Crystal record: Zr4HfO10 (Immm)

Zr4HfO10 was modelled from Zr4TiO10 (Immm; itself made from ZrO2 by substitution) by replacing Ti by Hf.

Structure relaxed by r2SCAN in our DFT code. Also run on that structure: the hybrid PBE0+D3(BJ)-ATM (our DFT code). Relaxed separately: PBEsol (our DFT code).

Computing times, on virtual CPUs of a shared Intel Xeon (Granite Rapids) server
Method | k-points | One run
r2SCAN (our DFT code) | 9×9×9 | 4.1 min on 2 CPUs
r2SCAN (VASP) | 9×9×9 | not given
PBEsol (our DFT code) | 9×9×9 | 4 min on 1 CPU
r2SCAN+D3(BJ)-ATM (our DFT code) | 9×9×9 | 2.5 min on 2 CPUs
PBE0+D3(BJ)-ATM (our DFT code) | 5×5×5 | 2.7 min on 6 CPUs
One run is the wall time to compute the 15-atom cell from scratch, at fixed geometry with those k-points, plus any analysis of its bands, orbitals and charges, which differs between methods.

A machine-learned potential finds that this structure, once disturbed, distorts and gains at least 35 meV per atom.

Property | r2SCAN | PBE0+D3(BJ)-ATM | PBEsol
Band gap (eV) | 3.91 | 5.76 | 3.36
Formation energy (eV/atom) | −3.697 | n/a | −3.480
Volume per atom (Å³) | 10.95 | n/a | 10.80
Harmonic-mean electron mass (m_e) | 0.897 | n/a | 0.790

In r2SCAN the gap is indirect; the valence edge is mainly O p; the conduction edge is mainly Zr d.

At 0 K, the machine-learned potential SevenNet-l3i5 finds it unstable, with imaginary vibration at the zone centre (down to 155i cm⁻¹).

The crystal is orthorhombic (Immm). Its primitive cell in POSCAR format:
Zr4HfO10
1.0
-3.5943 0 0
0 5.0831 0
1.7971 -2.5416 -8.986
O Hf Zr
10 1 4
Direct
0.9006 0.1499 0.8012
0.6999 0.4501 0.3998
0.6999 0.9497 0.3998
0.5 0.2482 0
0.5 0.7518 0
0.3001 0.0503 0.6002
0.3001 0.5499 0.6002
0.0994 0.8501 0.1988
0.0994 0.3487 0.1988
0.9006 0.6513 0.8012
0 0 0
0.8002 0.8002 0.6003
0.5997 0.5997 0.1994
0.4003 0.4003 0.8006
0.1998 0.1998 0.3997

Hf has 8 O at 2.19 to 2.20 Å; Zr has 8 O at 2.20 to 2.21 Å.